Relaxed structures: In5AlAs3Sb3

One point defect at a time was put into In5AlAs3Sb3: As vacancy (site 1 of 3); In vacancy (site 1 of 5); H interstitial. The perfect cell has 24 atoms. Its lattice was held, and the atoms relaxed.

In5AlAs3Sb3 (Pm), relaxed in r2SCAN+D3(BJ)-ATM:
{"group": "Pm", "cell": {"a": 7.643, "b": 4.404, "c": 10.815, "beta": 90.09}, "sites": [["Al", "1b", 0.3213, 0.5, 0.4104], ["As", "1a", 0.1806, 0, 0.3427], ["As", "1a", 0.4989, 0, 0.9959], ["As", "1a", 0.8329, 0, 0.6673], ["In", "1a", 0.1818, 0, 0.0953], ["In", "1a", 0.5073, 0, 0.7502], ["In", "1a", 0.8455, 0, 0.4215], ["In", "1b", 0.6543, 0.5, 0.0775], ["In", "1b", 0.9909, 0.5, 0.7456], ["Sb", "1b", 0.0024, 0.5, 0.0035], ["Sb", "1b", 0.3309, 0.5, 0.6542], ["Sb", "1b", 0.6532, 0.5, 0.3359]]}

A neutral As vacancy (site 1 of 3) in In5AlAs3Sb3 (Pm), 24-atom cell, relaxed in r2SCAN:
23
Lattice="0 -8.8454 0 7.6767 -4.4227 -0.003 -0.0043 4.4227 10.8565" pbc="T T T"
Sb 7.645 -13.231 0.021
Sb 7.645 -8.882 0.021
As 3.832 -2.211 0.132
In 3.488 -6.634 2.004
In 3.837 -2.211 2.805
In 7.614 -8.817 2.88
In 7.614 -4.451 2.88
As 1.238 -6.634 3.56
As 1.279 -2.211 3.648
Sb 4.934 -8.64 3.665
Sb 4.934 -4.628 3.665
Al 5.168 -8.775 6.341
In 1.342 -6.634 6.271
Al 5.168 -4.493 6.341
In 1.244 -2.211 6.316
As 6.337 -2.211 6.904
As 6.318 -6.634 7.138
Sb 2.707 -4.386 7.405
Sb 2.707 -0.037 7.405
In 6.796 -2.211 9.497
In 6.215 -6.634 9.82
In 2.76 -4.275 10.309
In 2.76 -0.148 10.309

A neutral As vacancy (site 1 of 3) in In5AlAs3Sb3 (Pm), 24-atom cell, relaxed in PBEsol:
23
Lattice="0 -8.804 0 7.6493 -4.402 -0.0059 -0.0084 4.402 10.8156" pbc="T T T"
Sb 7.622 -13.172 0.025
Sb 7.622 -8.838 0.025
As 3.814 -2.201 0.133
In 3.429 -6.603 1.912
In 3.844 -2.201 2.797
In 7.571 -8.77 2.876
In 7.571 -4.436 2.876
As 1.232 -6.603 3.54
Sb 4.893 -8.556 3.642
Sb 4.893 -4.65 3.642
As 1.289 -2.201 3.633
Al 5.152 -8.73 6.315
In 1.349 -6.603 6.252
Al 5.152 -4.476 6.315
In 1.246 -2.201 6.293
As 6.323 -2.201 6.85
As 6.307 -6.603 7.116
Sb 2.699 -4.363 7.395
Sb 2.699 -0.039 7.395
In 6.761 -2.201 9.45
In 6.188 -6.603 9.791
In 2.754 -4.242 10.287
In 2.754 -0.16 10.287

A neutral As vacancy (site 1 of 3) in In5AlAs3Sb3 (Pm), 24-atom cell, relaxed in r2SCAN+D3(BJ)-ATM:
23
Lattice="0 -8.8085 0 7.6432 -4.4042 -0.0062 -0.0087 4.4042 10.8152" pbc="T T T"
Sb 7.612 -13.175 0.019
Sb 7.612 -8.846 0.019
As 3.806 -2.202 0.126
In 3.469 -6.606 1.973
In 3.823 -2.202 2.788
In 7.577 -8.78 2.868
In 7.577 -4.433 2.868
As 1.236 -6.606 3.546
Sb 4.904 -8.596 3.646
Sb 4.904 -4.617 3.646
As 1.275 -2.202 3.633
Al 5.143 -8.737 6.313
In 1.34 -6.606 6.252
Al 5.143 -4.476 6.313
In 1.238 -2.202 6.291
As 6.307 -2.202 6.864
As 6.29 -6.606 7.107
Sb 2.695 -4.364 7.386
Sb 2.695 -0.04 7.386
In 6.754 -2.202 9.455
In 6.177 -6.606 9.781
In 2.752 -4.238 10.281
In 2.752 -0.166 10.281

A neutral In vacancy (site 1 of 5) in In5AlAs3Sb3 (Pm), 24-atom cell, relaxed in r2SCAN:
23
Lattice="0 -8.8454 0 7.6767 -4.4227 -0.003 -0.0043 4.4227 10.8565" pbc="T T T"
As 3.912 -11.057 0.034
As 3.861 -6.634 0.055
In 0.074 -4.474 2.64
In 0.074 0.051 2.64
In 3.813 -6.634 2.723
In 3.739 -2.211 2.666
As 1.229 -2.211 3.528
As 1.311 -6.634 3.634
Sb 5.163 -8.874 3.777
Sb 5.163 -4.394 3.777
In 1.148 -2.211 6.223
In 1.214 -6.634 6.313
Al 5.272 -8.803 6.462
Al 5.272 -4.465 6.462
As 6.359 -6.634 7.212
Sb 2.686 -4.391 7.24
As 6.326 -2.211 7.183
Sb 2.686 -0.031 7.24
In 6.367 -2.211 9.91
In 2.586 -4.438 10.094
In 2.586 0.016 10.094
Sb 7.473 -8.432 10.685
Sb 7.473 -4.836 10.685

A neutral In vacancy (site 1 of 5) in In5AlAs3Sb3 (Pm), 24-atom cell, relaxed in PBEsol:
23
Lattice="0 -8.804 0 7.6493 -4.402 -0.0059 -0.0084 4.402 10.8156" pbc="T T T"
As 3.954 -11.005 0.016
As 3.839 -6.603 0.05
In 0.067 -4.465 2.597
In 3.721 -2.201 2.645
In 0.067 0.063 2.597
In 3.803 -6.603 2.71
As 1.207 -2.201 3.491
As 1.306 -6.603 3.617
Sb 5.148 -8.837 3.77
Sb 5.148 -4.369 3.77
In 1.128 -2.201 6.183
In 1.215 -6.603 6.292
Al 5.273 -8.74 6.456
Al 5.273 -4.466 6.456
Sb 2.681 -4.36 7.215
As 6.308 -2.201 7.154
Sb 2.681 -0.042 7.215
As 6.367 -6.603 7.3
In 6.344 -2.201 9.871
In 2.551 -4.431 10.068
In 2.551 0.029 10.068
Sb 7.401 -8.317 10.605
Sb 7.401 -4.889 10.605

A neutral In vacancy (site 1 of 5) in In5AlAs3Sb3 (Pm), 24-atom cell, relaxed in r2SCAN+D3(BJ)-ATM:
23
Lattice="0 -8.8085 0 7.6432 -4.4042 -0.0062 -0.0087 4.4042 10.8152" pbc="T T T"
As 3.915 -11.011 0.024
As 3.843 -6.606 0.054
In 0.07 -4.458 2.619
In 3.724 -2.202 2.65
In 0.07 0.054 2.619
In 3.799 -6.606 2.713
As 1.218 -2.202 3.504
As 1.305 -6.606 3.619
Sb 5.142 -8.838 3.768
Sb 5.142 -4.374 3.768
In 1.136 -2.202 6.193
In 1.207 -6.606 6.289
Al 5.252 -8.762 6.446
Al 5.252 -4.45 6.446
As 6.334 -6.606 7.213
Sb 2.673 -4.37 7.211
As 6.297 -2.202 7.155
Sb 2.673 -0.034 7.211
In 6.337 -2.202 9.872
In 2.565 -4.424 10.058
In 2.565 0.02 10.058
Sb 7.42 -8.374 10.627
Sb 7.42 -4.839 10.627

A neutral H interstitial in In5AlAs3Sb3 (Pm), 24-atom cell, relaxed in r2SCAN:
25
Lattice="0 -8.8454 0 7.6767 -4.4227 -0.003 -0.0043 4.4227 10.8565" pbc="T T T"
In 3.818 -6.719 2.599
In 3.818 -2.126 2.599
In 7.635 -8.845 2.708
In 0.085 0 2.656
As 1.29 -6.616 3.465
As 1.29 -2.229 3.465
Sb 5.114 -4.423 3.568
Sb 5.095 -8.845 3.94
In 1.165 -6.638 6.12
In 1.165 -2.208 6.12
Al 5.215 -4.423 6.218
Al 5.214 -8.845 6.932
As 6.31 -6.544 6.975
As 6.31 -2.301 6.975
Sb 2.655 -4.423 7.056
Sb 2.554 0 7.103
H 5.303 0 8.587
In 6.285 -6.669 9.648
In 6.285 -2.176 9.648
In 2.691 -4.423 9.87
In 2.617 0 9.93
Sb 0.03 -4.423 10.71
As 3.86 -6.632 10.78
Sb 7.601 -4.423 10.758
As 3.86 -2.213 10.78

A neutral H interstitial in In5AlAs3Sb3 (Pm), 24-atom cell, relaxed in PBEsol:
25
Lattice="0 -8.804 0 7.6493 -4.402 -0.0059 -0.0084 4.402 10.8156" pbc="T T T"
In 3.809 -6.7 2.587
In 3.809 -2.104 2.587
In 0.086 0 2.648
In 7.585 -8.804 2.694
As 1.286 -6.58 3.442
As 1.286 -2.224 3.442
Sb 5.093 -4.402 3.539
Sb 5.07 -8.804 3.959
In 1.162 -6.606 6.087
In 1.162 -2.198 6.087
Al 5.192 -4.402 6.183
Al 5.193 -8.804 6.916
As 6.29 -6.518 6.938
As 6.29 -2.286 6.938
Sb 2.644 -4.402 7.026
Sb 2.54 0 7.08
H 5.28 0 8.599
In 6.258 -6.644 9.602
In 6.258 -2.16 9.602
In 2.679 -4.402 9.829
In 2.598 0 9.896
As 3.846 -6.601 10.738
Sb 0.029 -4.402 10.671
Sb 7.563 -4.402 10.714
As 3.846 -2.203 10.738

A neutral H interstitial in In5AlAs3Sb3 (Pm), 24-atom cell, relaxed in r2SCAN+D3(BJ)-ATM:
25
Lattice="0 -8.8085 0 7.6432 -4.4042 -0.0062 -0.0087 4.4042 10.8152" pbc="T T T"
In 3.803 -6.695 2.587
In 3.803 -2.114 2.587
In 0.085 0 2.646
In 7.595 -8.808 2.697
As 1.284 -6.587 3.449
As 1.284 -2.221 3.449
Sb 5.09 -4.404 3.55
Sb 5.07 -8.808 3.934
In 1.156 -6.609 6.095
In 1.156 -2.2 6.095
Al 5.189 -4.404 6.19
Al 5.186 -8.808 6.905
As 6.278 -6.518 6.942
As 6.278 -2.291 6.942
Sb 2.642 -4.404 7.027
Sb 2.536 0 7.078
H 5.276 0 8.56
In 6.255 -6.643 9.605
In 6.255 -2.165 9.605
In 2.678 -4.404 9.831
In 2.598 0 9.895
As 3.842 -6.605 10.738
Sb 0.029 -4.404 10.67
Sb 7.56 -4.404 10.716
As 3.842 -2.203 10.738
